Orthorhombic Cr10SnGe from first principles

This crystal was modelled from Cr5Si (Cmmm) by replacing Si by Sn, then making a 1 + 1 superlattice of Sn and Ge (001) planes ({110} on the underlying cubic axes).

Method
Structure relaxed by r2SCAN in the program VASP. Also run on that structure: TPSS (VASP). Relaxed separately: PBEsol (Quantum ESPRESSO) and the machine-learned potential PET-OMat-S.

Computing times, on virtual CPUs of a shared Intel Xeon server
Method | k-points | One run
r2SCAN (VASP) | 9×9×4 | not given
r2SCAN (GPAW) | 9×9×4 | 8.6 min on 8 CPUs
PBEsol (Quantum ESPRESSO) | 9×9×4 | not given
TPSS (VASP) | 9×9×4 | not given
MGGAC (VASP) | 9×9×4 | not given
PET-OMat-S | n/a | under 1 s on 1 CPU
One run is the wall time to compute the 12-atom cell from scratch, at fixed geometry with those k-points, plus any analysis of its bands, orbitals and charges, which differs between methods.

The properties listed below are for a state with no moment on Cr. The density of states is a broadened average over interpolated bands, and can be 20% or more from the value at the Fermi level itself.

Structure
The crystal is orthorhombic (Cmmm). Its primitive cell in POSCAR format:
Cr10SnGe
1.0
1.6791 -3.6789 0
-4.8582 0.0052 0
0 0 -8.1595
Ge Sn Cr
1 1 10
Direct
0.5 0 0.75
0.5 0 0.25
0 0 0.9935
0 0 0.5065
0.6762 0.3524 0.9931
0.6762 0.3524 0.5069
0.3238 0.6476 0.9931
0.3238 0.6476 0.5069
0.8242 0.6484 0.75
0.8176 0.6351 0.25
0.1758 0.3516 0.75
0.1824 0.3649 0.25

Properties
Property | r2SCAN | PBEsol | PET-OMat-S | TPSS
Formation energy (eV/atom) | 0.317 | 0.073 | 0.108 | n/a
Volume per atom (Å³) | 12.15 | 12.03 | 12.42 | n/a
Bulk modulus (GPa) | n/a | n/a | 192 | n/a
Density of states within 0.4 eV of E_F (states/eV per atom) | 0.62 | 0.72 | n/a | 0.70

It has no band gap in r2SCAN, and the states at the Fermi level are mainly Cr d.

Stability
At 0 K, PET-OMat-S finds no imaginary vibration in a supercell of 48 atoms. In r2SCAN it is unstable against its elements.